Relaxed structures: TaVSi

In TaVSi, a fraction x of the Ta atoms was replaced by Ti. Every composition used one cell of 12 atoms with 4 of these sites, and the atoms and the lattice relaxed.

Ta3TiV4Si4 (I4mm), relaxed in PBEsol (GPAW):
{"group": "I4mm", "cell": {"a": 4.978, "c": 13.88}, "sites": [["Si", "2a", 0, 0, 0.1199], ["Si", "2a", 0, 0, 0.6211], ["Si", "4b", 0, 0.5, 0.3797], ["Ta", "2a", 0, 0, 0.4314], ["Ta", "4b", 0, 0.5, 0.0684], ["Ti", "2a", 0, 0, 0.9308], ["V", "8c", 0.2499, 0.2499, 0.7501]]}

TaTiV2Si2 (P4mm), relaxed in r2SCAN (VASP):
{"group": "P4mm", "cell": {"a": 3.528, "c": 6.964}, "sites": [["Si", "1a", 0, 0, 0.26], ["Si", "1b", 0.5, 0.5, 0.7402], ["Ta", "1a", 0, 0, 0.6362], ["Ti", "1b", 0.5, 0.5, 0.3633], ["V", "2c", 0, 0.5, 0.0002]]}

TaTiV2Si2 (P4mm), relaxed in PBEsol (GPAW):
{"group": "P4mm", "cell": {"a": 3.513, "c": 6.937}, "sites": [["Si", "1a", 0, 0, 0.2607], ["Si", "1b", 0.5, 0.5, 0.7397], ["Ta", "1a", 0, 0, 0.6363], ["Ti", "1b", 0.5, 0.5, 0.3629], ["V", "2c", 0, 0.5, 0.0002]]}

TaTi3V4Si4 (I4mm), relaxed in PBEsol (GPAW):
{"group": "I4mm", "cell": {"a": 4.963, "c": 13.857}, "sites": [["Si", "2a", 0, 0, 0.381], ["Si", "2a", 0, 0, 0.8803], ["Si", "4b", 0, 0.5, 0.1193], ["Ta", "2a", 0, 0, 0.0679], ["Ti", "2a", 0, 0, 0.5689], ["Ti", "4b", 0, 0.5, 0.4318], ["V", "8c", 0.2497, 0.2497, 0.75]]}

TiVSi (P4/nmm), relaxed in r2SCAN (VASP):
{"group": "P4/nmm", "origin": 2, "cell": {"a": 3.53, "c": 6.94}, "sites": [["Si", "2c", 0.25, 0.25, 0.7383], ["Ti", "2c", 0.25, 0.25, 0.3618], ["V", "2a", 0.25, 0.75, 0]]}
